Relaxed structures: InGaSe2

In InGaSe2, every Se atom was replaced by S or Te. Each began in the structure of InGaSe2, and the atoms and the lattice relaxed within its symmetry.

InGaSe2 (R3m), relaxed in PBE+D3(BJ) (VASP):
{"group": "R3m", "cell": {"a": 3.896, "c": 24.382}, "sites": [["Ga", "3a", 0, 0, 0.8877], ["In", "3a", 0, 0, 0.9952], ["Se", "3a", 0, 0, 0.1748], ["Se", "3a", 0, 0, 0.3846]]}

InGaSe2 (R3m), relaxed in r2SCAN+D3(BJ) (VASP):
{"group": "R3m", "cell": {"a": 3.881, "c": 24.688}, "sites": [["Ga", "3a", 0, 0, 0.8885], ["In", "3a", 0, 0, 0.9944], ["Se", "3a", 0, 0, 0.1772], ["Se", "3a", 0, 0, 0.3822]]}

InGaTe2 (R3m), relaxed in PBE+D3(BJ) (VASP):
{"group": "R3m", "cell": {"a": 4.196, "c": 25.402}, "sites": [["Ga", "3a", 0, 0, 0.89], ["In", "3a", 0, 0, 0.9931], ["Te", "3a", 0, 0, 0.1749], ["Te", "3a", 0, 0, 0.3843]]}

InGaS2 (R3m), held on the lattice of InGaSe2, relaxed in PBE+D3(BJ) (VASP):
{"group": "R3m", "cell": {"a": 3.896, "c": 24.382}, "sites": [["Ga", "3a", 0, 0, 0.1127], ["In", "3a", 0, 0, 0.004], ["S", "3a", 0, 0, 0.6221], ["S", "3a", 0, 0, 0.8189]]}
